Relaxed structures: Sb2Te3

In Sb2Te3, a fraction x of the Sb atoms was replaced by In. Every composition used one cell of 15 atoms with 6 of these sites, and the atoms and the lattice relaxed.

Sb2Te3 (P-3m1), relaxed in r2SCAN+D3(BJ) (VASP):
{"group": "P-3m1", "cell": {"a": 4.264, "c": 10.585}, "sites": [["Sb", "2d", "1/3", "2/3", 0.8128], ["Te", "1a", 0, 0, 0], ["Te", "2d", "1/3", "2/3", 0.3483]]}

InSb5Te9 (P31m), relaxed in rev-vdW-DF2 (VASP):
{"group": "P31m", "cell": {"a": 7.392, "c": 10.495}, "sites": [["In", "1a", 0, 0, 0.8071], ["Sb", "2b", "1/3", "2/3", 0.8094], ["Sb", "3c", 0, 0.3328, 0.1895], ["Te", "1a", 0, 0, 0.3569], ["Te", "2b", "1/3", "2/3", 0.3547], ["Te", "3c", 0, 0.3341, 0.6478], ["Te", "3c", 0, 0.6728, 0.9986]]}

In4Sb2Te9 (C2/m), relaxed in rev-vdW-DF2 (VASP):
{"group": "C2/m", "cell": {"a": 7.383, "b": 12.786, "c": 10.185, "beta": 90.05}, "sites": [["In", "8j", 0.164, 0.1651, 0.8062], ["Sb", "4i", 0.1605, 0.5, 0.8076], ["Te", "2a", 0, 0, 0], ["Te", "4g", 0, 0.324, 0], ["Te", "4i", 0.1697, 0.5, 0.3535], ["Te", "8j", 0.1734, 0.1652, 0.3523]]}

In5SbTe9 (P31m), relaxed in rev-vdW-DF2 (VASP):
{"group": "P31m", "cell": {"a": 7.405, "c": 10.048}, "sites": [["In", "2b", "1/3", "2/3", 0.1953], ["In", "3c", 0, 0.3358, 0.8029], ["Sb", "1a", 0, 0, 0.1911], ["Te", "1a", 0, 0, 0.6556], ["Te", "2b", "1/3", "2/3", 0.6475], ["Te", "3c", 0, 0.3275, 0.3545], ["Te", "3c", 0, 0.6548, 0.9986]]}

In2Te3 (P-3m1), relaxed in r2SCAN+D3(BJ) (VASP):
{"group": "P-3m1", "cell": {"a": 4.255, "c": 10.049}, "sites": [["In", "2d", "1/3", "2/3", 0.8043], ["Te", "1a", 0, 0, 0], ["Te", "2d", "1/3", "2/3", 0.3438]]}

In2Te3 (P-3m1), relaxed in rev-vdW-DF2 (VASP):
{"group": "P-3m1", "cell": {"a": 4.289, "c": 9.895}, "sites": [["In", "2d", "1/3", "2/3", 0.8021], ["Te", "1a", 0, 0, 0], ["Te", "2d", "1/3", "2/3", 0.3525]]}
